Relaxed structures from a DFT study of Sb on Pb's site in Pb2ZrTiO6 (R3m)

They can include metastable forms and reference structures, such as a clean host or a free molecule. Learned potentials proposed many of the starting structures, and made any amorphous part.

A periodic cell (36 O, 11 Pb, 1 Sb, 6 Ti and 6 Zr atoms, net moment 1 μB), relaxed in HSE06:
60
Lattice="5.7339 -6.621 -4.7477 -2.867 8.2762 -4.7477 5.7339 6.621 4.7477" pbc="T T T"
Sb 2.89 1.657 -9.125
O 4.188 2.407 -7.791
Ti 2.802 1.614 -6.19
O 5.733 -1.669 -5.316
O 4.475 0.904 -5.305
O 3.042 3.412 -5.298
O 1.445 5.843 -5.302
O 7.176 5.809 -5.333
O 4.309 5.886 -5.296
Pb 5.558 3.233 -4.814
Pb 2.914 8.189 -4.762
Zr 5.72 0.019 -3.853
Zr 2.835 4.93 -3.874
Zr 8.547 4.879 -3.915
O 8.656 6.762 -3.037
O 7.312 9.043 -3.039
O 7.244 -0.904 -2.878
O 4.198 -0.85 -2.879
O 5.768 1.777 -2.865
O 1.35 4.075 -2.868
O 4.42 4.141 -2.867
O 2.947 6.713 -2.874
O 4.239 9.051 -2.872
O 7.117 4.124 -2.793
O 1.49 9.003 -2.849
Pb 5.822 -3.24 -2.406
Pb 2.785 1.609 -2.401
Pb 8.608 1.663 -2.428
Pb 5.566 6.507 -2.435
Pb 0.011 6.604 -2.385
Ti 2.869 -1.657 -1.475
Ti 8.622 -1.631 -1.481
Ti -0.009 3.296 -1.47
Ti 5.736 3.316 -1.504
Ti 2.862 8.273 -1.492
O 2.848 0.001 -0.607
O 8.576 0.029 -0.607
O 1.413 2.48 -0.582
O 4.295 2.475 -0.587
O 7.158 2.502 -0.558
O 10.008 2.516 -0.598
O 5.696 4.946 -0.563
O 1.518 7.385 -0.557
O 4.303 7.439 -0.574
O 2.9 9.909 -0.563
O 4.33 12.38 -0.599
O 7.158 7.396 -0.52
Pb 2.815 5.011 -0.015
Pb 8.603 4.955 0.007
Pb 5.658 9.948 0.014
Zr 2.966 1.689 0.837
Zr 8.541 1.69 0.844
Zr 5.715 6.62 0.883
O 4.376 10.73 1.848
O 2.81 3.361 1.906
O 8.624 3.404 1.866
O 4.197 5.701 1.854
O 7.217 5.693 1.866
O 5.708 8.378 1.858
Pb 5.767 3.446 2.324

A periodic cell (36 O, 11 Pb, 1 Sb, 6 Ti and 6 Zr atoms, charge +2, net moment 1 μB), relaxed in DD-RSH-CAM:
60
Lattice="5.7339 -6.621 -4.7477 -2.867 8.2762 -4.7477 5.7339 6.621 4.7477" pbc="T T T"
O 3.125 0.28 -7.932
O 1.8 2.513 -7.918
O 4.338 2.514 -7.584
Ti 2.867 1.68 -6.172
O 4.25 0.776 -5.354
O 7.136 5.752 -5.353
O 5.689 -1.725 -5.282
O 2.889 3.262 -5.29
O 4.296 5.831 -5.325
O 1.332 5.824 -5.238
Pb 3.113 8.218 -4.785
Pb 5.697 3.37 -4.746
Sb -2.384 8.549 -4.421
Zr 8.573 4.992 -3.977
Zr 5.684 0.018 -3.853
Zr 2.794 4.956 -3.885
O 7.175 -0.888 -2.887
O 5.661 1.775 -2.919
O 4.367 4.09 -2.927
O 7.118 4.108 -2.861
O 2.94 6.692 -2.89
O 4.388 8.977 -2.87
O 4.137 -0.802 -2.791
O 1.635 9.082 -2.827
O 1.447 3.984 -2.731
Pb 5.997 -3.184 -2.506
Pb 8.571 1.67 -2.494
Pb 2.902 1.83 -2.485
Pb 5.526 6.609 -2.466
Pb -0.034 6.528 -2.435
Ti 2.886 -1.699 -1.507
Ti 8.67 -1.621 -1.506
Ti -0.115 3.316 -1.542
Ti 5.775 3.35 -1.523
Ti 2.831 8.286 -1.48
O 4.194 2.478 -0.653
O 9.855 2.59 -0.717
O 7.171 7.463 -0.664
O 4.306 12.262 -0.693
O 8.513 0.001 -0.615
O 7.074 2.461 -0.55
O 5.684 4.923 -0.583
O 1.464 7.41 -0.559
O 4.27 7.358 -0.603
O 2.973 9.839 -0.469
O 2.454 -0.112 -0.369
O 1.071 2.167 -0.414
Pb 2.853 5.127 -0.061
Pb 5.564 9.967 -0.088
Pb 8.587 4.974 -0.007
Zr 8.663 1.678 0.809
Zr 3.118 1.73 0.92
Zr 5.711 6.671 0.861
O 8.597 3.413 1.835
O 4.183 5.741 1.842
O 7.143 5.667 1.841
O 5.588 8.416 1.805
O 4.443 10.87 1.828
O 2.772 3.422 1.856
Pb 5.891 3.535 2.2

A periodic cell (36 O, 11 Pb, 1 Sb, 6 Ti and 6 Zr atoms, charge +1), relaxed in DD-RSH-CAM:
60
Lattice="5.7339 -6.621 -4.7477 -2.867 8.2762 -4.7477 5.7339 6.621 4.7477" pbc="T T T"
Sb 2.872 1.671 -9.083
O 4.157 2.404 -7.754
Ti 2.862 1.646 -6.107
O 5.737 -1.667 -5.332
O 4.282 0.824 -5.328
O 2.866 3.286 -5.318
O 1.433 5.815 -5.33
O 4.302 5.803 -5.327
O 7.148 5.779 -5.331
Pb 2.892 -1.67 -4.725
Pb -0.017 3.329 -4.723
Pb 5.75 3.338 -4.726
Pb 2.871 8.233 -4.742
Zr 5.743 0.022 -3.858
Zr 2.866 4.946 -3.876
Zr 8.601 4.911 -3.897
O 8.607 6.794 -3.008
O 7.308 9.013 -3.004
O 4.231 -0.898 -2.894
O 7.22 -0.912 -2.882
O 5.732 1.767 -2.885
O 1.329 4.117 -2.889
O 4.394 4.113 -2.882
O 7.085 4.105 -2.875
O 2.867 6.701 -2.884
O 1.509 9.033 -2.87
O 4.229 9.033 -2.868
Pb 5.77 -3.153 -2.424
Pb 2.833 1.623 -2.374
Pb 8.663 1.639 -2.386
Pb 0.108 6.535 -2.401
Pb 5.615 6.561 -2.393
Ti 2.861 -1.647 -1.48
Ti 8.624 -1.644 -1.478
Ti 0.005 3.284 -1.472
Ti 5.737 3.312 -1.496
Ti 2.867 8.285 -1.488
O 2.882 -0.007 -0.598
O 8.577 -0.007 -0.593
O 1.429 2.49 -0.588
O 4.303 2.479 -0.585
O 7.158 2.493 -0.573
O 10.033 2.493 -0.582
O 5.714 4.952 -0.582
O 1.447 7.431 -0.584
O 4.282 7.436 -0.582
O 7.177 7.442 -0.576
O 2.86 9.914 -0.561
O 4.32 12.392 -0.587
Pb 2.85 4.977 0.007
Zr 2.941 1.683 0.861
Zr 8.538 1.677 0.854
Zr 5.726 6.616 0.906
O 5.719 8.385 1.846
O 2.845 3.389 1.868
O 8.604 3.394 1.858
O 4.202 5.727 1.861
O 7.243 5.718 1.854
O 4.37 10.724 1.864
Pb 5.756 3.419 2.351

A periodic cell (36 O, 11 Pb, 1 Sb, 6 Ti and 6 Zr atoms, net moment 1 μB), relaxed in DD-RSH-CAM:
60
Lattice="5.7339 -6.621 -4.7477 -2.867 8.2762 -4.7477 5.7339 6.621 4.7477" pbc="T T T"
O 4.316 2.47 -7.229
Ti 2.926 1.682 -6.104
O 5.681 -1.674 -5.357
O 7.059 5.639 -5.363
O 4.297 5.696 -5.352
O 1.432 5.782 -5.341
O 4.16 0.721 -5.175
O 2.72 3.221 -5.16
Pb 2.985 -1.589 -4.751
Pb 0.054 3.286 -4.756
Pb 5.732 3.465 -4.825
Sb 8.475 8.214 -4.473
Zr 8.6 4.929 -3.955
Zr 5.818 0.035 -3.878
Zr 2.872 4.978 -3.887
O 8.635 6.805 -3.028
O 7.341 9.043 -3.031
O 4.322 -0.96 -2.903
O 7.234 -1.001 -2.887
O 4.365 4.1 -2.869
O 7.101 4.078 -2.879
O 1.265 4.186 -2.88
O 2.771 6.727 -2.888
O 1.53 9.131 -2.926
O 5.685 1.713 -2.831
O 4.271 9.003 -2.835
Pb 5.635 -3.099 -2.461
Pb 3.079 1.633 -2.416
Pb 8.722 1.805 -2.429
Pb 0.127 6.467 -2.432
Pb 5.687 6.669 -2.363
Ti 2.794 -1.7 -1.506
Ti 8.562 -1.598 -1.509
Ti 0.043 3.276 -1.499
Ti 5.759 3.333 -1.506
Ti 2.875 8.258 -1.501
O 8.522 -0.06 -0.579
O 3.029 -0.018 -0.591
O 10.053 2.45 -0.608
O 4.345 2.5 -0.589
O 7.18 2.494 -0.57
O 1.458 2.568 -0.567
O 5.698 4.949 -0.559
O 1.399 7.445 -0.61
O 4.251 7.427 -0.574
O 7.096 7.42 -0.633
O 2.826 9.894 -0.582
O 4.341 12.444 -0.531
Pb 5.576 0.035 -0.04
Pb 2.951 4.83 -0.025
Zr 8.517 1.691 0.85
Zr 2.671 1.521 0.878
Zr 5.77 6.586 0.927
O 2.957 3.323 1.776
O 5.725 8.382 1.841
O 8.66 3.38 1.887
O 4.227 5.694 1.874
O 7.329 5.775 1.869
O 4.294 10.66 1.853
Pb 5.385 3.181 2.201

A periodic cell (36 O, 11 Pb, 1 Sb, 6 Ti and 6 Zr atoms, charge -1), relaxed in DD-RSH-CAM:
60
Lattice="5.7339 -6.621 -4.7477 -2.867 8.2762 -4.7477 5.7339 6.621 4.7477" pbc="T T T"
Sb 2.873 1.611 -9.247
O 4.414 2.549 -6.976
Ti 2.934 1.688 -6.088
O 5.667 -1.658 -5.38
O 4.287 5.644 -5.37
O 7.009 5.557 -5.392
O 1.448 5.775 -5.346
O 4.125 0.708 -5.098
O 2.667 3.198 -5.093
Pb 5.7 3.481 -4.961
Pb 2.974 -1.586 -4.757
Pb 0.041 3.295 -4.771
Zr 8.573 5.002 -3.987
Zr 5.814 0.039 -3.884
Zr 2.884 4.981 -3.889
O 8.722 6.819 -2.961
O 7.391 9.048 -3.02
O 4.336 -0.994 -2.906
O 7.215 -1.038 -2.891
O 1.241 4.221 -2.886
O 2.781 6.727 -2.885
O 1.512 9.119 -2.926
O 5.703 1.686 -2.791
O 4.365 4.1 -2.849
O 7.152 4.091 -2.838
O 4.287 9.005 -2.834
Pb 5.648 -3.102 -2.474
Pb 8.657 1.946 -2.466
Pb 3.131 1.663 -2.434
Pb 0.113 6.434 -2.449
Pb 5.694 6.688 -2.333
Ti 2.813 -1.707 -1.519
Ti 8.558 -1.57 -1.521
Ti 0.038 3.273 -1.518
Ti 5.776 3.353 -1.514
Ti 2.869 8.255 -1.496
O 8.444 -0.082 -0.573
O 3.093 -0.01 -0.628
O 4.375 2.519 -0.59
O 7.202 2.508 -0.563
O 10.045 2.479 -0.618
O 1.474 2.607 -0.599
O 5.71 4.964 -0.551
O 1.395 7.444 -0.604
O 4.255 7.434 -0.569
O 7.078 7.413 -0.618
O 2.828 9.889 -0.585
O 4.377 12.464 -0.506
Pb 5.563 0.066 -0.045
Pb 2.927 4.765 -0.037
Zr 8.56 1.66 0.85
Zr 2.545 1.433 0.869
Zr 5.752 6.583 0.95
O 2.922 3.276 1.733
O 5.73 8.396 1.839
O 4.274 10.666 1.815
O 8.665 3.365 1.889
O 4.195 5.655 1.861
O 7.334 5.777 1.872
Pb 5.3 3.109 2.123

A periodic cell (36 O, 11 Pb, 1 Sb, 6 Ti and 6 Zr atoms, net moment 1 μB), relaxed in DD-RSH-CAM:
60
Lattice="5.7339 -6.621 -4.7477 -2.867 8.2762 -4.7477 5.7339 6.621 4.7477" pbc="T T T"
Sb 2.89 1.656 -9.112
O 4.181 2.399 -7.795
Ti 2.8 1.615 -6.186
O 5.738 -1.674 -5.323
O 4.463 0.892 -5.311
O 3.034 3.41 -5.306
O 1.441 5.839 -5.31
O 7.175 5.808 -5.344
O 4.312 5.886 -5.311
Pb 5.55 3.23 -4.791
Pb 2.871 -1.663 -4.72
Pb 2.919 8.192 -4.741
Zr 5.713 0.021 -3.851
Zr 2.832 4.923 -3.873
Zr 8.54 4.881 -3.913
O 8.649 6.771 -3.046
O 7.322 9.041 -3.05
O 4.202 -0.863 -2.884
O 7.248 -0.897 -2.887
O 5.756 1.777 -2.87
O 1.341 4.082 -2.874
O 4.415 4.138 -2.871
O 2.94 6.713 -2.882
O 1.497 9.007 -2.857
O 4.24 9.05 -2.879
O 7.111 4.116 -2.807
Pb 5.827 -3.236 -2.374
Pb 2.783 1.606 -2.38
Pb 8.618 1.66 -2.396
Pb 5.569 6.509 -2.406
Pb 0.015 6.602 -2.35
Ti 2.869 -1.655 -1.477
Ti 8.626 -1.626 -1.487
Ti -0.007 3.294 -1.472
Ti 5.736 3.314 -1.509
Ti 2.861 8.274 -1.496
O 2.856 0 -0.612
O 8.579 0.024 -0.61
O 1.417 2.48 -0.594
O 4.295 2.473 -0.592
O 7.157 2.501 -0.566
O 10.01 2.521 -0.603
O 5.695 4.94 -0.571
O 1.516 7.393 -0.568
O 4.295 7.437 -0.58
O 2.906 9.908 -0.567
O 4.336 12.378 -0.607
O 7.15 7.397 -0.537
Pb 2.819 5.011 0.011
Pb 5.662 9.949 0.035
Zr 2.967 1.688 0.845
Zr 8.543 1.687 0.844
Zr 5.724 6.627 0.883
O 4.201 5.706 1.848
O 4.373 10.726 1.838
O 2.816 3.367 1.892
O 8.617 3.407 1.855
O 7.224 5.699 1.857
O 5.707 8.382 1.851
Pb 5.77 3.454 2.346

A periodic cell (36 O, 12 Pb, 6 Ti and 6 Zr atoms), relaxed in DD-RSH-CAM:
60
Lattice="5.7339 -6.621 -4.7477 -2.867 8.2762 -4.7477 5.7339 6.621 4.7477" pbc="T T T"
Pb 2.86 1.661 -9.479
O 4.246 2.409 -7.641
Pb 2.769 4.897 -7.157
Ti 2.838 1.629 -6.24
O 5.693 -1.669 -5.321
O 4.278 0.834 -5.334
O 2.867 3.303 -5.349
O 1.425 5.79 -5.339
O 4.329 5.8 -5.307
O 7.172 5.792 -5.346
Pb 2.966 -1.687 -4.742
Pb 5.673 3.311 -4.733
Pb 2.846 8.258 -4.725
Zr 5.78 -0.009 -3.852
Zr 2.819 4.948 -3.872
Zr 8.564 4.968 -3.851
O 4.224 -0.865 -2.897
O 7.278 -0.867 -2.871
O 5.669 1.753 -2.88
O 1.323 4.056 -2.874
O 4.343 4.085 -2.909
O 7.043 4.095 -2.878
O 2.874 6.7 -2.896
O 8.597 6.726 -2.885
O 1.511 9.031 -2.893
O 4.218 9.034 -2.88
O 7.278 9.094 -2.896
Pb 8.768 1.602 -2.417
Pb 2.976 1.672 -2.399
Pb 5.621 6.565 -2.412
Pb -0.046 6.695 -2.391
Ti 8.562 -1.674 -1.484
Ti 2.851 -1.646 -1.494
Ti 0.039 3.321 -1.48
Ti 5.785 3.283 -1.491
Ti 2.854 8.292 -1.487
O 2.889 -0.014 -0.591
O 8.631 -0.006 -0.588
O 1.41 2.484 -0.573
O 4.293 2.484 -0.597
O 7.133 2.494 -0.552
O 10.033 2.491 -0.595
O 5.678 4.961 -0.601
O 4.264 7.439 -0.588
O 1.419 7.455 -0.591
O 7.166 7.456 -0.584
O 2.865 9.918 -0.584
O 4.313 12.409 -0.587
Pb 2.953 4.976 0.014
Pb 5.661 9.934 0.019
Zr 8.582 1.635 0.874
Zr 2.868 1.669 0.882
Zr 5.791 6.611 0.869
O 4.244 5.755 1.84
O 4.347 10.702 1.85
O 2.908 3.413 1.867
O 8.662 3.395 1.852
O 7.255 5.708 1.868
O 5.654 8.356 1.86
Pb 5.713 3.368 2.359
